Relaxed structures: Hf3ZrRh2

Films of Hf3ZrRh2 with (110) faces were cut to different thicknesses. Each has the bulk's composition, and bare surfaces. Indices refer to the conventional cell of the ordered crystal (P4/mmm). The in-plane lattice was held at the bulk's, and all atoms relaxed.

The (110) surface of Hf3ZrRh2 (P4/mmm), 4.6 Å film, relaxed in r2SCAN:
12
Lattice="10.5361 0 0 0 4.6403 0 0 0 15.3076" pbc="T T F"
Hf 0 2.32 6.491
Hf 3.137 2.32 6.538
Hf 7.399 2.32 6.538
Rh 1.593 0 6.702
Zr 5.268 0 6.699
Rh 8.943 0 6.702
Rh 1.593 2.32 8.606
Zr 5.268 2.32 8.609
Rh 8.943 2.32 8.606
Hf 0 0 8.817
Hf 3.137 0 8.77
Hf 7.399 0 8.77

The (110) surface of Hf3ZrRh2 (P4/mmm), 4.6 Å film, relaxed in PBEsol:
12
Lattice="10.3779 0 0 0 4.6155 0 0 0 15.3076" pbc="T T F"
Hf 0 2.308 6.493
Hf 3.117 2.308 6.526
Hf 7.261 2.308 6.526
Rh 1.579 0 6.709
Zr 5.189 0 6.715
Rh 8.799 0 6.709
Rh 1.579 2.308 8.598
Zr 5.189 2.308 8.592
Rh 8.799 2.308 8.598
Hf 0 0 8.814
Hf 3.117 0 8.782
Hf 7.261 0 8.782

The (110) surface of Hf3ZrRh2 (P4/mmm), 6.9 Å film, relaxed in r2SCAN:
18
Lattice="10.5361 0 0 0 4.6403 0 0 0 17.6153" pbc="T T F"
Hf 0 2.32 6.407
Hf 3.085 2.32 6.581
Hf 7.452 2.32 6.581
Rh 1.58 0 6.68
Zr 5.268 0 6.664
Rh 8.956 0 6.68
Hf 0 0 8.808
Hf 3.205 0 8.808
Hf 7.331 0 8.808
Rh 1.521 2.32 8.808
Zr 5.268 2.32 8.808
Rh 9.015 2.32 8.808
Rh 1.58 0 10.935
Rh 8.956 0 10.935
Zr 5.268 0 10.952
Hf 3.085 2.32 11.034
Hf 7.452 2.32 11.034
Hf 0 2.32 11.208

The (110) surface of Hf3ZrRh2 (P4/mmm), 6.9 Å film, relaxed in PBEsol:
18
Lattice="10.3779 0 0 0 4.6155 0 0 0 17.6153" pbc="T T F"
Hf 0 2.308 6.428
Hf 3.065 2.308 6.586
Hf 7.313 2.308 6.586
Rh 1.572 0 6.683
Zr 5.189 0 6.662
Rh 8.806 0 6.683
Hf 0 0 8.808
Hf 3.18 0 8.808
Hf 7.198 0 8.808
Rh 1.513 2.308 8.808
Zr 5.189 2.308 8.808
Rh 8.865 2.308 8.808
Rh 1.572 0 10.933
Rh 8.806 0 10.933
Zr 5.189 0 10.953
Hf 3.065 2.308 11.03
Hf 7.313 2.308 11.03
Hf 0 2.308 11.188

The (110) surface of Hf3ZrRh2 (P4/mmm), 9.2 Å film, relaxed in r2SCAN:
24
Lattice="10.5361 0 0 0 4.6403 0 0 0 19.9229" pbc="T T F"
Hf 0 2.32 6.434
Zr 5.268 0 6.592
Hf 3.076 2.32 6.56
Hf 7.46 2.32 6.56
Rh 1.585 0 6.696
Rh 8.951 0 6.696
Zr 5.268 2.32 8.72
Hf 0 0 8.798
Hf 3.255 0 8.795
Hf 7.281 0 8.795
Rh 1.554 2.32 8.787
Rh 8.982 2.32 8.787
Rh 1.554 0 11.136
Rh 8.982 0 11.136
Hf 0 2.32 11.125
Hf 3.255 2.32 11.128
Hf 7.281 2.32 11.128
Zr 5.268 0 11.203
Rh 1.585 2.32 13.227
Rh 8.951 2.32 13.227
Zr 5.268 2.32 13.331
Hf 3.076 0 13.363
Hf 7.46 0 13.363
Hf 0 0 13.489

The (110) surface of Hf3ZrRh2 (P4/mmm), 9.2 Å film, relaxed in PBEsol:
24
Lattice="10.3779 0 0 0 4.6155 0 0 0 19.9229" pbc="T T F"
Hf 0 2.308 6.455
Zr 5.189 0 6.633
Hf 3.056 2.308 6.569
Hf 7.322 2.308 6.569
Rh 1.569 0 6.701
Rh 8.809 0 6.701
Zr 5.189 2.308 8.723
Hf 0 0 8.808
Hf 3.215 0 8.807
Hf 7.162 0 8.807
Rh 1.543 2.308 8.79
Rh 8.835 2.308 8.79
Rh 1.543 0 11.133
Rh 8.835 0 11.133
Hf 0 2.308 11.115
Hf 3.215 2.308 11.116
Hf 7.162 2.308 11.116
Zr 5.189 0 11.2
Rh 1.569 2.308 13.222
Rh 8.809 2.308 13.222
Zr 5.189 2.308 13.29
Hf 3.056 0 13.354
Hf 7.322 0 13.354
Hf 0 0 13.468
